Relaxed structures: Co3Al2Ge2

Biaxial strain was applied to Co3Al2Ge2 in the (100) plane. Positive strain is tensile. Indices refer to the conventional cell of the ordered crystal (Immm). The atoms and the rest of the lattice relaxed, so that the only stress is the imposed one.

Co3Al2Ge2 (Immm), -1% biaxial strain in the (100) plane, relaxed in r2SCAN:
{"group": "Immm", "cell": {"a": 3.891, "b": 3.953, "c": 11.393}, "sites": [["Al", "4j", 0, 0.5, 0.1174], ["Co", "2a", 0, 0, 0], ["Co", "4i", 0, 0, 0.2413], ["Ge", "4j", 0, 0.5, 0.3774]]}

Co3Al2Ge2 (Immm), -1% biaxial strain in the (100) plane, relaxed in PBEsol:
{"group": "Immm", "cell": {"a": 3.887, "b": 3.956, "c": 11.367}, "sites": [["Al", "4j", 0, 0.5, 0.1174], ["Co", "2a", 0, 0, 0], ["Co", "4i", 0, 0, 0.2409], ["Ge", "4j", 0, 0.5, 0.3772]]}

Co3Al2Ge2 (Immm), -1% biaxial strain in the (100) plane, relaxed in HSE06:
{"group": "Immm", "cell": {"a": 3.868, "b": 3.901, "c": 11.436}, "sites": [["Al", "4j", 0, 0.5, 0.1175], ["Co", "2a", 0, 0, 0], ["Co", "4i", 0, 0, 0.2423], ["Ge", "4j", 0, 0.5, 0.3793]]}

Co3Al2Ge2 (Immm), -0.5% biaxial strain in the (100) plane, relaxed in r2SCAN:
{"group": "Immm", "cell": {"a": 3.876, "b": 3.973, "c": 11.451}, "sites": [["Al", "4j", 0, 0.5, 0.1172], ["Co", "2a", 0, 0, 0], ["Co", "4i", 0, 0, 0.2411], ["Ge", "4j", 0, 0.5, 0.3771]]}

Co3Al2Ge2 (Immm), -0.5% biaxial strain in the (100) plane, relaxed in PBEsol:
{"group": "Immm", "cell": {"a": 3.873, "b": 3.976, "c": 11.425}, "sites": [["Al", "4j", 0, 0.5, 0.1172], ["Co", "2a", 0, 0, 0], ["Co", "4i", 0, 0, 0.2406], ["Ge", "4j", 0, 0.5, 0.3769]]}

Co3Al2Ge2 (Immm), -0.5% biaxial strain in the (100) plane, relaxed in HSE06:
{"group": "Immm", "cell": {"a": 3.854, "b": 3.921, "c": 11.494}, "sites": [["Al", "4j", 0, 0.5, 0.1172], ["Co", "2a", 0, 0, 0], ["Co", "4i", 0, 0, 0.2422], ["Ge", "4j", 0, 0.5, 0.3792]]}

Co3Al2Ge2 (Immm), +0.5% biaxial strain in the (100) plane, relaxed in r2SCAN:
{"group": "Immm", "cell": {"a": 3.849, "b": 4.013, "c": 11.566}, "sites": [["Al", "4j", 0, 0.5, 0.1169], ["Co", "2a", 0, 0, 0], ["Co", "4i", 0, 0, 0.2407], ["Ge", "4j", 0, 0.5, 0.3766]]}

Co3Al2Ge2 (Immm), +0.5% biaxial strain in the (100) plane, relaxed in PBEsol:
{"group": "Immm", "cell": {"a": 3.845, "b": 4.016, "c": 11.539}, "sites": [["Al", "4j", 0, 0.5, 0.1169], ["Co", "2a", 0, 0, 0], ["Co", "4i", 0, 0, 0.2402], ["Ge", "4j", 0, 0.5, 0.3765]]}

Co3Al2Ge2 (Immm), +0.5% biaxial strain in the (100) plane, relaxed in HSE06:
{"group": "Immm", "cell": {"a": 3.827, "b": 3.96, "c": 11.609}, "sites": [["Al", "4j", 0, 0.5, 0.1169], ["Co", "2a", 0, 0, 0], ["Co", "4i", 0, 0, 0.242], ["Ge", "4j", 0, 0.5, 0.3788]]}

Co3Al2Ge2 (Immm), +1% biaxial strain in the (100) plane, relaxed in r2SCAN:
{"group": "Immm", "cell": {"a": 3.836, "b": 4.033, "c": 11.623}, "sites": [["Al", "4j", 0, 0.5, 0.1167], ["Co", "2a", 0, 0, 0], ["Co", "4i", 0, 0, 0.2405], ["Ge", "4j", 0, 0.5, 0.3764]]}

Co3Al2Ge2 (Immm), +1% biaxial strain in the (100) plane, relaxed in PBEsol:
{"group": "Immm", "cell": {"a": 3.832, "b": 4.036, "c": 11.597}, "sites": [["Al", "4j", 0, 0.5, 0.1167], ["Co", "2a", 0, 0, 0], ["Co", "4i", 0, 0, 0.2401], ["Ge", "4j", 0, 0.5, 0.3764]]}

Co3Al2Ge2 (Immm), +1% biaxial strain in the (100) plane, relaxed in HSE06:
{"group": "Immm", "cell": {"a": 3.815, "b": 3.98, "c": 11.667}, "sites": [["Al", "4j", 0, 0.5, 0.1167], ["Co", "2a", 0, 0, 0], ["Co", "4i", 0, 0, 0.2418], ["Ge", "4j", 0, 0.5, 0.3787]]}

Co3Al2Ge2 (Immm), +1% biaxial strain in the (100) plane, other dimensions held, relaxed in r2SCAN:
{"group": "Immm", "cell": {"a": 3.862, "b": 4.033, "c": 11.623}, "sites": [["Al", "4j", 0, 0.5, 0.1169], ["Co", "2a", 0, 0, 0], ["Co", "4i", 0, 0, 0.2403], ["Ge", "4j", 0, 0.5, 0.3763]]}

Co3Al2Ge2 (Immm), +1% biaxial strain in the (100) plane, other dimensions held, relaxed in PBEsol:
{"group": "Immm", "cell": {"a": 3.859, "b": 4.036, "c": 11.597}, "sites": [["Al", "4j", 0, 0.5, 0.117], ["Co", "2a", 0, 0, 0], ["Co", "4i", 0, 0, 0.2398], ["Ge", "4j", 0, 0.5, 0.3763]]}

Co3Al2Ge2 (Immm), +1% biaxial strain in the (100) plane, other dimensions held, relaxed in HSE06:
{"group": "Immm", "cell": {"a": 3.84, "b": 3.98, "c": 11.667}, "sites": [["Al", "4j", 0, 0.5, 0.1169], ["Co", "2a", 0, 0, 0], ["Co", "4i", 0, 0, 0.2417], ["Ge", "4j", 0, 0.5, 0.3787]]}
